Tetragonal Sn5Se4 from first principles

This crystal was derived from Ti5Se4 (I4/m) by replacing Ti by Sn.

r2SCAN: meta-GGA DFT (VASP), gave the structure
PBEsol: plane-wave DFT (VASP), relaxed for itself
SevenNet-0: machine-learned potential, relaxed for itself

Computing times, on virtual CPUs of a shared Intel Xeon server
Method | k-points | One run
r2SCAN (VASP) | 9×9×9 | 3.3 min on 12 CPUs
PBEsol (VASP) | 9×9×9 | 2.2 min on 12 CPUs
SevenNet-0 | n/a | under 1 s on 1 CPU
One run is the wall time to compute the 9-atom cell from scratch, at fixed geometry with those k-points, plus any analysis of its bands, orbitals and charges, which differs between methods.

The density of states is a broadened average over interpolated bands, and can be 20% or more from the value at the Fermi level itself.

Property | Method and value
Formation energy (eV/atom) | r2SCAN gives −0.172, PBEsol gives −0.215, SevenNet-0 gives −0.270
Volume per atom (Å³) | r2SCAN gives 30.27, PBEsol gives 28.57, SevenNet-0 gives 29.76
Density of states at E_F (states/eV per atom) | r2SCAN gives 0.46, PBEsol gives 0.42

It has no band gap in r2SCAN, and the states at the Fermi level are mainly Sn p.

At 0 K, SevenNet-0 finds it unstable against strain.

The crystal is tetragonal (I4/m). Its primitive cell in fractional coordinates:
a, b, c = 4.138, 8.373, 8.373 Å; α, β, γ = 93.5°, 104.31°, 75.69°
Sn 0 0 0
Sn 0.6357 0.1136 0.3849
Sn 0.3643 0.8864 0.6151
Sn 0.7492 0.6151 0.1136
Sn 0.2507 0.3849 0.8864
Se 0.7256 0.2574 0.7085
Se 0.2744 0.7426 0.2915
Se 0.983 0.2915 0.2574
Se 0.017 0.7085 0.7426